Hf3TiMo8 (P-4m2)

This crystal was modelled from TiCr2 (Fd-3m) by replacing 75% of the Ti by V in an ordered pattern, then replacing Cr by Mo, then replacing V by Hf.

r2SCAN: meta-GGA DFT (VASP), gave the structure
PBEsol: plane-wave DFT (GPAW), relaxed for itself
PET-OMat-S: machine-learned potential, relaxed for itself
OFR2: meta-GGA DFT (VASP), at the r2SCAN geometry

Computing times, on virtual CPUs of a shared Intel Xeon server
Method | k-points | One run
r2SCAN (VASP) | 7×7×5 | not given
r2SCAN (GPAW) | 7×7×5 | 3.9 min on 8 CPUs
PBEsol (GPAW) | 7×7×5 | 1.9 min on 8 CPUs
OFR2 (VASP) | 7×7×5 | not given
PET-OMat-S | n/a | under 1 s on 1 CPU
One run is the wall time to compute the 12-atom cell from scratch, at fixed geometry with those k-points, plus any analysis of its bands, orbitals and charges, which differs between methods.

OFR2 is an orbital-free form of r2SCAN, made for metals, which takes the density's Laplacian in place of the kinetic energy density. The density of states is a broadened average over interpolated bands, and can be 20% or more from the value at the Fermi level itself.

Tetragonal, P-4m2 (No. 115), with a = 5.313 Å, c = 7.513 Å
Hf 2g (0, 1/2, 0.248), 1d (0, 0, 1/2)
Ti 1b (1/2, 1/2, 0)
Mo 4j (0.251, 0, 0.124), 4k (1/2, 0.251, 0.373)

Property | r2SCAN | PBEsol | PET-OMat-S | OFR2
Formation energy (eV/atom) | −0.128 | −0.121 | −0.115 | n/a
Volume per atom (Å³) | 17.67 | 17.27 | 17.78 | n/a
Bulk modulus (GPa) | n/a | n/a | 197 | n/a
Density of states within 0.4 eV of E_F (states/eV per atom) | 0.56 | 0.62 | n/a | 0.61

It has no band gap in r2SCAN, and the states at the Fermi level are mainly Mo d.

At 0 K, PET-OMat-S finds no imaginary vibration in a supercell of 48 atoms.